Relaxed structures from a DFT study of Ru on Ti's site in TiO2 (P42/mnm)

They can include metastable forms and reference structures, such as a clean host or a free molecule. Learned potentials proposed many of the starting structures, and made any amorphous part.

A periodic cell (O52RuTi25, charge -2), relaxed in r2SCAN:
78
Lattice="9.1927 0 -2.9531 0 4.5963 -8.8593 4.5963 9.1927 0" pbc="T T T"
Ti 11.487 11.473 -10.357
O 8.226 5.563 -10.286
Ti 6.87 6.906 -10.344
O 10.098 8.286 -10.34
O 8.316 10.076 -10.342
O 10.093 12.895 -10.335
Ti 9.191 4.587 -9.008
Ti 4.623 4.59 -8.857
O 1.432 6.028 -8.863
O 10.595 5.993 -8.866
O 3.211 7.805 -8.853
Ti 9.213 9.174 -8.886
O 6.018 10.572 -8.856
O 7.82 12.369 -8.858
O 12.392 12.394 -8.877
Ru 4.597 13.787 -8.859
O 5.972 6.013 -8.844
O 7.784 7.814 -8.847
Ti 4.615 9.195 -8.805
O 10.589 10.585 -8.849
O 5.501 3.707 -7.384
O 3.697 5.485 -7.378
O 8.288 5.503 -7.394
Ti 2.295 6.88 -7.392
Ti 6.931 6.883 -7.381
O 5.497 8.296 -7.37
O 10.102 8.282 -7.38
O 3.701 10.091 -7.368
O 8.307 10.071 -7.383
O 12.892 10.104 -7.377
Ti 6.925 11.47 -7.376
Ti 11.53 11.47 -7.395
O 5.57 12.821 -7.338
Ti 9.196 4.607 -5.974
O 3.222 3.18 -5.883
O 7.781 3.218 -5.926
Ti 4.597 4.585 -5.905
O 5.994 5.997 -5.906
O 10.588 5.99 -5.92
O 3.206 7.799 -5.892
O 7.8 7.791 -5.906
Ti 9.203 9.203 -5.908
O 6.013 10.57 -5.886
O 10.572 10.609 -5.928
Ti 4.599 9.18 -5.839
O 8.223 0.968 -4.473
Ti 2.265 2.318 -4.419
Ti 6.871 2.318 -4.435
O 0.902 3.683 -4.434
O 5.487 3.718 -4.429
O 10.092 3.698 -4.443
O 3.693 5.506 -4.431
O 8.297 5.492 -4.441
Ti 2.302 6.893 -4.43
Ti 6.865 6.907 -4.432
Ti 11.498 6.906 -4.42
O 5.505 8.286 -4.418
O 10.097 8.303 -4.434
O 8.293 10.082 -4.428
O 5.974 1.42 -2.953
O 3.204 3.203 -2.961
O 7.775 3.217 -2.954
Ti 9.177 4.594 -3.006
O 6.01 5.974 -2.964
O 10.582 5.985 -2.958
O 7.821 7.775 -2.967
Ti 9.169 9.198 -2.955
O 1.402 1.396 -2.933
Ti 4.581 4.613 -2.926
O 3.199 7.795 -2.947
O 12.359 7.758 -2.948
Ti 4.604 9.201 -2.804
O 3.701 0.894 -1.477
Ti 2.305 2.315 -1.453
O 5.477 3.713 -1.468
O 3.695 5.502 -1.472
Ti 6.92 6.881 -1.467
O 5.567 8.225 -1.525

A periodic cell (O52RuTi25, atomic moments summing to 1.9 μB), relaxed in r2SCAN:
78
Lattice="9.1927 0 -2.9531 0 4.5963 -8.8593 4.5963 9.1927 0" pbc="T T T"
O 8.262 5.526 -10.287
Ti 6.871 6.914 -10.338
O 10.099 8.287 -10.342
O 8.309 10.085 -10.337
Ti 11.477 11.473 -10.317
O 10.098 12.894 -10.335
Ru 0.003 4.597 -8.859
Ti 4.607 4.604 -8.858
Ti 9.193 4.599 -8.903
O 1.38 5.972 -8.859
O 5.987 6.003 -8.853
O 10.593 5.995 -8.86
O 3.191 7.783 -8.86
O 7.792 7.803 -8.856
Ti 9.194 9.168 -8.868
O 6.003 10.586 -8.859
O 10.595 10.595 -8.861
O 7.8 12.38 -8.862
O 12.392 12.393 -8.862
Ti 4.599 9.203 -8.83
O 5.497 3.7 -7.383
O 3.694 5.492 -7.383
O 8.292 5.503 -7.374
Ti 2.309 6.904 -7.371
Ti 6.9 6.892 -7.378
O 5.494 8.293 -7.383
O 10.101 8.29 -7.383
O 3.697 10.096 -7.382
O 8.304 10.081 -7.386
O 12.888 10.096 -7.392
Ti 6.93 11.481 -7.391
Ti 11.513 11.486 -7.377
O 0.931 3.665 -7.333
O 3.207 3.188 -5.901
O 7.79 3.207 -5.909
Ti 4.597 4.592 -5.91
Ti 9.178 4.592 -5.942
O 5.996 5.995 -5.905
O 10.597 6 -5.9
O 3.197 7.789 -5.912
O 7.798 7.794 -5.906
Ti 4.615 9.197 -5.87
Ti 9.203 9.196 -5.903
O 6.004 10.582 -5.903
O 10.586 10.6 -5.911
O 12.862 10.123 -4.479
Ti 2.284 2.301 -4.435
Ti 6.866 2.307 -4.422
O 0.904 3.693 -4.42
O 5.489 3.707 -4.426
O 10.097 3.693 -4.429
O 3.693 5.498 -4.429
O 8.299 5.496 -4.428
Ti 2.303 6.894 -4.429
Ti 6.895 6.899 -4.434
Ti 11.483 6.881 -4.441
O 5.501 8.286 -4.437
O 10.1 8.297 -4.428
O 8.297 10.088 -4.43
O 5.993 1.408 -2.951
O 3.198 3.194 -2.95
O 7.788 3.203 -2.953
Ti 9.194 4.583 -2.983
O 6.001 5.984 -2.955
O 10.601 6.006 -2.951
O 3.2 7.793 -2.952
O 7.806 7.786 -2.957
O 12.414 7.818 -2.952
Ti 9.184 9.183 -2.953
O 1.401 1.395 -2.949
Ti 4.601 4.62 -2.942
Ti 4.605 9.189 -2.906
O 3.696 0.896 -1.476
Ti 2.316 2.316 -1.496
O 5.484 3.703 -1.474
O 3.694 5.503 -1.47
Ti 6.922 6.869 -1.473
O 5.531 8.261 -1.524

A periodic cell (O52RuTi25, charge +2, atomic moments summing to 1.9 μB), relaxed in r2SCAN:
78
Lattice="9.1927 0 -2.9531 0 4.5963 -8.8593 4.5963 9.1927 0" pbc="T T T"
O 8.31 5.48 -10.416
Ti 6.829 6.96 -10.341
O 10.105 8.286 -10.338
O 8.31 10.086 -10.332
Ti 11.459 11.476 -10.293
O 10.099 12.888 -10.341
Ru 0.002 4.596 -8.859
Ti 4.597 4.617 -8.863
O 1.359 5.951 -8.856
O 6.012 5.982 -8.867
O 10.58 5.995 -8.872
O 3.186 7.78 -8.863
O 7.811 7.776 -8.872
Ti 4.567 9.22 -8.865
O 5.993 10.588 -8.866
O 10.604 10.588 -8.852
O 7.802 12.389 -8.864
O 12.391 12.405 -8.872
Ti 9.224 4.575 -8.785
Ti 9.196 9.144 -8.84
O 5.497 3.694 -7.381
O 3.703 5.498 -7.386
O 8.302 5.489 -7.388
Ti 2.34 6.914 -7.357
Ti 6.884 6.887 -7.376
O 5.497 8.291 -7.394
O 10.102 8.291 -7.378
O 3.698 10.092 -7.383
O 8.298 10.082 -7.39
O 12.895 10.097 -7.382
Ti 6.925 11.481 -7.403
Ti 11.478 11.518 -7.368
O 5.504 12.881 -7.403
O 3.196 3.198 -5.909
O 7.8 3.196 -5.898
Ti 4.596 4.587 -5.91
Ti 9.16 4.587 -5.871
O 5.998 5.996 -5.904
O 10.59 5.999 -5.907
O 3.204 7.79 -5.904
O 7.796 7.792 -5.907
Ti 4.634 9.203 -5.94
Ti 9.199 9.202 -5.902
O 5.994 10.592 -5.914
O 10.597 10.59 -5.903
Ti 11.454 6.874 -4.453
O 8.29 0.907 -4.408
Ti 2.319 2.271 -4.444
Ti 6.869 2.306 -4.409
O 0.898 3.691 -4.429
O 5.494 3.706 -4.422
O 10.096 3.696 -4.429
O 3.691 5.497 -4.434
O 8.296 5.498 -4.417
Ti 2.302 6.895 -4.429
Ti 6.911 6.902 -4.437
O 5.492 8.3 -4.423
O 10.091 8.29 -4.426
O 8.296 10.094 -4.431
O 3.19 3.201 -2.959
Ti 4.598 4.645 -2.972
O 12.434 7.836 -2.955
Ti 4.573 9.213 -3.026
O 1.402 1.382 -2.94
O 5.991 1.399 -2.948
O 7.8 3.199 -2.945
Ti 9.225 4.567 -2.946
O 5.983 6.012 -2.94
O 10.607 6.008 -2.948
O 3.213 7.793 -2.94
O 7.781 7.806 -2.944
Ti 9.196 9.171 -2.949
O 3.695 0.9 -1.471
Ti 2.334 2.312 -1.518
O 5.483 3.702 -1.48
O 3.689 5.503 -1.473
Ti 6.963 6.827 -1.471
O 5.482 8.307 -1.396

A periodic cell (O52RuTi25, charge +4), relaxed in r2SCAN:
78
Lattice="9.1927 0 -2.9531 0 4.5963 -8.8593 4.5963 9.1927 0" pbc="T T T"
O 8.306 5.488 -10.479
Ti 6.79 6.997 -10.336
O 10.112 8.28 -10.344
O 8.314 10.069 -10.319
Ti 11.44 11.471 -10.282
O 10.093 12.887 -10.343
Ti 4.616 4.609 -8.872
O 1.347 5.941 -8.857
O 6.018 5.986 -8.871
O 10.576 5.977 -8.892
O 3.188 7.774 -8.865
O 7.82 7.768 -8.871
Ti 4.557 9.23 -8.861
O 5.987 10.593 -8.86
O 7.795 12.39 -8.865
O 12.414 12.409 -8.895
Ti 9.229 9.101 -8.847
O 10.613 10.584 -8.844
Ti 9.202 4.588 -8.736
O 5.492 12.9 -7.521
O 5.501 3.687 -7.377
O 3.704 5.495 -7.396
O 8.3 5.484 -7.385
Ti 2.363 6.918 -7.352
Ti 6.877 6.901 -7.381
O 5.497 8.295 -7.393
O 10.105 8.281 -7.368
O 3.691 10.091 -7.389
O 8.319 10.074 -7.393
O 12.904 10.093 -7.376
Ti 7.004 11.408 -7.4
Ti 11.483 11.511 -7.355
Ti 4.627 9.214 -5.965
O 3.171 3.207 -5.918
O 7.811 3.183 -5.884
Ti 4.593 4.616 -5.937
O 5.996 5.996 -5.906
O 10.594 5.999 -5.907
O 3.198 7.79 -5.901
O 7.798 7.791 -5.906
Ti 9.207 9.174 -5.877
O 5.982 10.606 -5.928
O 10.621 10.581 -5.895
Ti 9.164 4.579 -5.847
Ti 2.315 2.274 -4.46
Ti 6.789 2.383 -4.414
O 0.892 3.695 -4.432
O 5.472 3.713 -4.418
O 10.102 3.696 -4.424
O 3.687 5.507 -4.445
O 8.296 5.493 -4.416
Ti 2.299 6.894 -4.422
Ti 6.921 6.888 -4.435
Ti 11.436 6.875 -4.448
O 5.496 8.303 -4.429
O 10.088 8.293 -4.416
O 8.293 10.1 -4.435
O 8.297 0.887 -4.291
Ti 4.601 9.194 -3.075
O 3.181 3.204 -2.969
O 7.805 3.195 -2.953
Ti 4.562 4.694 -2.965
O 12.443 7.845 -2.956
O 1.382 1.377 -2.916
O 5.998 1.398 -2.948
Ti 9.239 4.553 -2.949
O 5.973 6.02 -2.941
O 10.604 6.012 -2.945
O 3.218 7.81 -2.92
O 7.774 7.804 -2.94
Ti 9.176 9.179 -2.938
O 3.7 0.902 -1.468
Ti 2.357 2.323 -1.533
O 5.478 3.719 -1.494
O 3.68 5.506 -1.467
Ti 6.999 6.79 -1.477
O 5.483 8.3 -1.336
Ru 0.003 0.006 0.001

A periodic cell (O52RuTi25, charge -1, atomic moments summing to 1 μB), relaxed in r2SCAN:
78
Lattice="9.1927 0 -2.9531 0 4.5963 -8.8593 4.5963 9.1927 0" pbc="T T T"
O 8.244 5.549 -10.287
Ti 6.865 6.91 -10.341
O 10.101 8.283 -10.341
O 8.314 10.078 -10.34
Ti 11.476 11.47 -10.341
O 10.096 12.894 -10.333
Ti 9.193 4.585 -8.971
Ru 0.002 4.595 -8.859
Ti 4.622 4.595 -8.855
O 1.416 6.006 -8.863
O 10.593 5.993 -8.862
O 3.202 7.794 -8.857
Ti 9.213 9.166 -8.883
O 6.015 10.577 -8.858
O 10.592 10.589 -8.854
O 7.812 12.372 -8.862
O 12.395 12.399 -8.87
O 5.977 6.01 -8.848
O 7.787 7.81 -8.849
Ti 4.612 9.2 -8.808
O 5.498 3.706 -7.384
O 3.693 5.488 -7.379
O 8.291 5.502 -7.384
Ti 2.302 6.887 -7.38
Ti 6.927 6.887 -7.379
O 5.494 8.296 -7.377
O 10.102 8.284 -7.381
O 3.698 10.096 -7.375
O 8.306 10.075 -7.386
O 12.89 10.102 -7.385
Ti 6.931 11.472 -7.381
Ti 11.525 11.477 -7.387
O 5.557 12.832 -7.33
Ti 9.19 4.602 -5.964
O 3.22 3.18 -5.888
O 7.782 3.216 -5.92
Ti 4.596 4.587 -5.904
O 5.994 5.996 -5.905
O 10.591 5.994 -5.912
O 3.202 7.794 -5.9
O 7.799 7.793 -5.906
Ti 9.202 9.201 -5.908
O 6.011 10.573 -5.892
O 10.575 10.609 -5.923
Ti 4.604 9.185 -5.848
O 8.237 0.956 -4.481
Ti 2.27 2.31 -4.427
Ti 6.865 2.317 -4.43
O 0.903 3.686 -4.427
O 5.488 3.714 -4.425
O 10.095 3.692 -4.436
O 3.692 5.503 -4.43
O 8.3 5.493 -4.434
Ti 2.301 6.893 -4.43
Ti 6.868 6.902 -4.433
Ti 11.492 6.9 -4.433
O 5.502 8.287 -4.427
O 10.101 8.3 -4.432
O 8.296 10.082 -4.428
O 3.202 3.2 -2.957
O 7.779 3.212 -2.953
Ti 9.18 4.588 -3.003
O 6.006 5.978 -2.961
O 10.591 5.995 -2.955
O 7.816 7.779 -2.963
Ti 9.17 9.193 -2.957
O 1.399 1.39 -2.941
O 5.982 1.417 -2.95
Ti 4.582 4.621 -2.929
O 3.201 7.796 -2.95
O 12.377 7.781 -2.948
Ti 4.601 9.202 -2.841
O 3.698 0.895 -1.478
Ti 2.316 2.319 -1.471
O 5.479 3.71 -1.471
O 3.692 5.506 -1.472
Ti 6.926 6.876 -1.47
O 5.549 8.239 -1.524

A periodic cell (O52RuTi25, charge +1, atomic moments summing to 2.9 μB), relaxed in r2SCAN:
78
Lattice="9.1927 0 -2.9531 0 4.5963 -8.8593 4.5963 9.1927 0" pbc="T T T"
O 8.294 5.494 -10.343
Ti 6.856 6.93 -10.338
O 10.1 8.295 -10.336
O 8.3 10.089 -10.331
Ti 11.47 11.483 -10.311
O 10.092 12.889 -10.336
Ru 0.002 4.596 -8.859
Ti 4.606 4.605 -8.86
O 1.389 5.984 -8.859
O 6.001 5.99 -8.86
O 10.59 5.993 -8.863
O 3.193 7.784 -8.862
O 7.803 7.788 -8.862
Ti 4.588 9.208 -8.852
Ti 9.204 9.159 -8.858
O 5.996 10.591 -8.861
O 10.597 10.591 -8.853
O 7.794 12.387 -8.86
O 12.396 12.393 -8.861
Ti 9.194 4.601 -8.82
O 0.902 3.697 -7.391
O 5.498 3.696 -7.379
O 3.702 5.496 -7.383
O 8.295 5.493 -7.38
Ti 2.318 6.899 -7.37
Ti 6.889 6.901 -7.379
O 5.497 8.294 -7.388
O 10.097 8.291 -7.381
O 3.696 10.088 -7.387
O 8.298 10.087 -7.384
O 12.894 10.091 -7.382
Ti 6.939 11.467 -7.393
Ti 11.495 11.498 -7.376
O 3.195 3.201 -5.91
O 7.802 3.193 -5.901
Ti 4.593 4.595 -5.912
Ti 9.185 4.586 -5.896
O 5.998 5.997 -5.904
O 10.593 5.996 -5.905
O 3.2 7.792 -5.907
O 7.796 7.791 -5.907
Ti 4.609 9.203 -5.916
Ti 9.204 9.194 -5.9
O 5.991 10.596 -5.911
O 10.599 10.588 -5.902
Ti 2.301 2.29 -4.437
Ti 6.856 2.32 -4.419
O 0.899 3.697 -4.43
O 5.496 3.701 -4.428
O 10.097 3.7 -4.424
O 3.697 5.497 -4.431
O 8.297 5.495 -4.424
Ti 2.302 6.894 -4.429
Ti 6.906 6.888 -4.433
Ti 11.475 6.889 -4.442
O 5.499 8.295 -4.432
O 10.091 8.292 -4.428
O 8.295 10.092 -4.433
O 12.891 10.092 -4.42
O 1.397 1.395 -2.95
O 5.999 1.402 -2.951
O 3.196 3.197 -2.958
O 7.797 3.197 -2.95
Ti 4.59 4.628 -2.954
Ti 9.204 4.58 -2.958
O 7.792 7.799 -2.951
O 12.404 7.804 -2.952
Ti 4.602 9.187 -2.991
Ti 9.186 9.183 -2.951
O 5.99 6 -2.949
O 10.601 6.005 -2.949
O 3.204 7.795 -2.949
O 3.701 0.9 -1.475
Ti 2.323 2.306 -1.501
O 5.493 3.699 -1.48
O 3.693 5.493 -1.476
Ti 6.936 6.857 -1.473
O 5.498 8.294 -1.468

A periodic cell (O52RuTi25, charge +3, atomic moments summing to 1 μB), relaxed in r2SCAN:
78
Lattice="9.1927 0 -2.9531 0 4.5963 -8.8593 4.5963 9.1927 0" pbc="T T T"
O 8.31 5.482 -10.404
Ti 6.822 6.965 -10.335
O 10.105 8.28 -10.341
O 8.309 10.082 -10.326
Ti 11.438 11.46 -10.275
O 10.101 12.89 -10.346
Ru 0.002 4.596 -8.859
Ti 4.6 4.613 -8.867
O 1.334 5.928 -8.856
O 6.015 5.982 -8.866
O 10.585 5.986 -8.88
O 3.184 7.774 -8.864
O 7.811 7.776 -8.867
Ti 4.566 9.226 -8.868
O 5.992 10.593 -8.86
O 7.803 12.387 -8.863
O 12.401 12.4 -8.88
Ti 9.2 4.591 -8.761
Ti 9.198 9.124 -8.843
O 10.603 10.588 -8.848
O 5.503 3.692 -7.374
O 3.697 5.496 -7.396
O 8.296 5.488 -7.374
Ti 6.874 6.891 -7.376
O 5.494 8.294 -7.39
O 10.1 8.284 -7.377
O 3.694 10.097 -7.393
O 8.309 10.082 -7.386
O 12.898 10.095 -7.383
Ti 6.965 11.45 -7.411
Ti 11.485 11.515 -7.354
O 5.489 12.904 -7.446
Ti 2.357 6.926 -7.346
Ti 4.635 9.215 -5.953
O 3.18 3.209 -5.917
O 7.81 3.182 -5.885
Ti 4.594 4.6 -5.921
Ti 9.159 4.574 -5.858
O 5.994 5.997 -5.904
O 10.595 5.995 -5.907
O 3.199 7.794 -5.905
O 7.8 7.791 -5.908
Ti 9.2 9.189 -5.891
O 5.984 10.607 -5.926
O 10.613 10.579 -5.895
Ti 2.31 2.274 -4.458
Ti 11.437 6.862 -4.464
O 8.304 0.884 -4.365
Ti 6.828 2.338 -4.401
O 0.896 3.694 -4.429
O 5.484 3.706 -4.426
O 10.1 3.691 -4.418
O 3.693 5.504 -4.435
O 8.3 5.494 -4.421
Ti 2.301 6.895 -4.429
Ti 6.921 6.898 -4.437
O 5.498 8.3 -4.437
O 10.096 8.292 -4.415
O 8.29 10.097 -4.438
Ti 4.596 9.198 -3.051
O 3.191 3.201 -2.964
O 7.801 3.195 -2.952
Ti 4.596 4.665 -2.968
O 12.46 7.861 -2.956
O 1.393 1.388 -2.931
O 5.99 1.401 -2.949
Ti 9.227 4.562 -2.943
O 5.983 6.012 -2.945
O 10.609 6.013 -2.948
O 3.208 7.802 -2.932
O 7.779 7.806 -2.945
Ti 9.193 9.174 -2.945
O 3.693 0.898 -1.466
Ti 2.355 2.328 -1.537
O 5.484 3.706 -1.486
O 3.688 5.508 -1.47
Ti 6.971 6.823 -1.476
O 5.483 8.306 -1.407

A periodic cell (O128RuTi63, charge -2), relaxed in r2SCAN:
192
Lattice="-9.1927 -9.1927 0 9.1927 -9.1927 0 0 -9.1927 11.8124" pbc="T T T"
O -1.413 -15.164 -0.001
O 3.206 -15.178 0.003
Ti -0.006 -13.789 0
O -3.195 -12.386 0
O 1.395 -12.388 0
O -5.972 -10.604 0
O -1.398 -10.589 0
O 3.195 -10.588 0
O 7.767 -10.617 0.006
Ti -4.596 -9.195 0
Ti -0.001 -9.192 0
Ti 4.595 -9.189 0
Ru 9.192 -9.192 0
O -3.197 -7.796 0.001
O 1.396 -7.795 0
O 5.971 -7.779 0
O -1.397 -5.996 0
O 3.194 -5.998 0
Ti -4.597 -4.596 0
Ti 0.004 -4.595 0.001
Ti 4.596 -4.596 0
O 1.412 -3.219 0.001
O -0.963 -17.422 1.52
Ti -2.307 -16.08 1.471
Ti 2.287 -16.098 1.464
O -3.707 -14.677 1.482
O 0.891 -14.682 1.478
O -5.485 -12.899 1.482
O -0.9 -12.881 1.478
O 3.694 -12.886 1.477
Ti -6.886 -11.497 1.474
Ti -2.298 -11.49 1.48
Ti 2.294 -11.487 1.479
Ti 6.891 -11.492 1.458
O -8.229 -10.155 1.52
O -3.689 -10.091 1.478
O 0.898 -10.091 1.48
O 5.486 -10.086 1.478
O -5.49 -8.3 1.478
O -0.9 -8.293 1.481
O 3.688 -8.292 1.477
Ti -2.295 -6.896 1.479
Ti 2.297 -6.894 1.481
O -3.695 -5.497 1.478
O 0.899 -5.503 1.478
O -0.896 -3.705 1.479
Ti -0.006 -18.393 2.825
O 1.399 -16.985 2.94
O 7.791 -10.593 2.94
O -3.223 -16.972 2.967
O -1.414 -15.162 2.968
O 3.2 -15.184 2.961
Ti -4.596 -13.789 2.955
Ti -0.008 -13.793 2.953
Ti 4.592 -13.791 2.96
O -7.78 -12.414 2.967
O -3.194 -12.386 2.959
O 1.395 -12.388 2.953
O 5.988 -12.394 2.963
O -5.97 -10.606 2.968
O -1.398 -10.59 2.957
O 3.195 -10.588 2.954
Ti -4.6 -9.198 2.954
Ti -0.002 -9.192 2.983
Ti 4.6 -9.185 2.953
O -3.198 -7.795 2.954
O 1.396 -7.794 2.956
O -1.397 -5.996 2.954
O 3.194 -5.998 2.959
Ti 0.006 -4.591 2.954
O 0.903 -19.289 4.42
O -0.904 -17.482 4.42
O 3.694 -17.488 4.428
Ti -2.283 -16.101 4.427
Ti 2.295 -16.087 4.414
O -3.698 -14.687 4.438
O 0.895 -14.689 4.428
O 5.497 -14.691 4.43
O -5.495 -12.89 4.438
O -0.897 -12.881 4.435
O 3.693 -12.887 4.43
O 8.295 -12.887 4.428
Ti -6.909 -11.476 4.426
Ti -2.296 -11.489 4.442
Ti 2.293 -11.485 4.431
Ti 6.893 -11.489 4.412
O -3.689 -10.088 4.435
O 0.899 -10.092 4.439
O 5.496 -10.088 4.427
O -0.902 -8.291 4.439
O 3.688 -8.296 4.435
Ti -2.294 -6.898 4.432
Ti 2.295 -6.897 4.443
O 0.895 -5.503 4.435
Ti -0.001 -18.385 5.842
O -1.4 -19.783 5.898
O -3.203 -16.986 5.909
O 1.397 -16.987 5.898
O 5.989 -16.986 5.904
O -5.997 -15.189 5.912
O -1.399 -15.183 5.909
O 3.194 -15.19 5.9
O 7.792 -15.182 5.904
Ti -4.597 -13.788 5.898
Ti -0.001 -13.788 5.906
Ti 4.596 -13.788 5.915
O -7.794 -12.394 5.908
O -3.195 -12.387 5.913
O 1.397 -12.394 5.904
O 5.996 -12.387 5.901
O -5.99 -10.591 5.909
O -1.398 -10.59 5.915
O 3.201 -10.591 5.904
Ti -4.597 -9.192 5.906
Ti 4.596 -9.192 5.907
O 1.398 -7.794 5.915
Ti -0.001 -4.596 5.906
Ti -0.001 -9.191 5.971
O -0.897 -22.073 7.378
Ti -2.297 -20.679 7.37
Ti 2.293 -20.678 7.381
O -3.689 -19.28 7.378
O 0.9 -19.285 7.373
O -5.497 -17.488 7.386
O -0.901 -17.484 7.373
O 3.688 -17.488 7.378
Ti -6.894 -16.087 7.4
Ti -2.294 -16.092 7.382
Ti 2.295 -16.088 7.371
Ti 6.908 -16.101 7.386
O -8.297 -14.689 7.385
O -3.694 -14.69 7.383
O 0.896 -14.696 7.378
O 5.493 -14.687 7.375
O -5.498 -12.886 7.383
O -0.897 -12.888 7.385
O 3.697 -12.89 7.375
Ti -2.296 -11.489 7.398
Ti 2.282 -11.475 7.386
O -3.695 -10.088 7.385
O 0.903 -10.095 7.393
O -0.905 -8.287 7.393
Ti 0 -18.384 8.83
O 5.968 -16.971 8.845
O -5.99 -15.182 8.85
O 7.778 -15.162 8.845
O 1.412 -12.414 8.845
O 3.221 -10.605 8.846
Ti -0.008 -22.985 8.859
O -3.195 -21.578 8.854
O 1.395 -21.58 8.858
O -1.398 -19.782 8.857
O 3.196 -19.781 8.859
Ti -4.602 -18.392 8.86
Ti 4.599 -18.378 8.859
O -7.792 -16.983 8.873
O -3.196 -16.988 8.859
O 1.397 -16.986 8.856
O -1.396 -15.188 8.86
O 3.193 -15.19 8.854
Ti -4.593 -13.785 8.853
Ti 0.007 -13.784 8.86
Ti 4.595 -13.787 8.858
O -3.201 -12.393 8.852
O -1.4 -10.591 8.873
Ti 0.004 -9.184 8.987
O 0.894 -23.871 10.334
O -0.9 -22.073 10.335
O 3.694 -22.08 10.335
Ti -2.298 -20.682 10.331
Ti 2.294 -20.68 10.334
O -3.689 -19.284 10.336
O 0.898 -19.283 10.332
O 5.489 -19.277 10.335
O -5.487 -17.49 10.335
O -0.899 -17.486 10.333
O 3.688 -17.485 10.335
O 8.227 -17.422 10.293
Ti -2.295 -16.089 10.334
Ti 2.297 -16.087 10.332
Ti 6.885 -16.079 10.339
O -3.695 -14.69 10.335
O 0.899 -14.696 10.335
O 5.484 -14.677 10.331
O -0.893 -12.895 10.335
O 3.706 -12.899 10.331
Ti -2.288 -11.479 10.349
Ti 2.305 -11.497 10.342
O 0.961 -10.154 10.293
Ti -6.893 -16.084 10.355
O -7.769 -16.96 11.807
O -3.207 -12.398 11.81
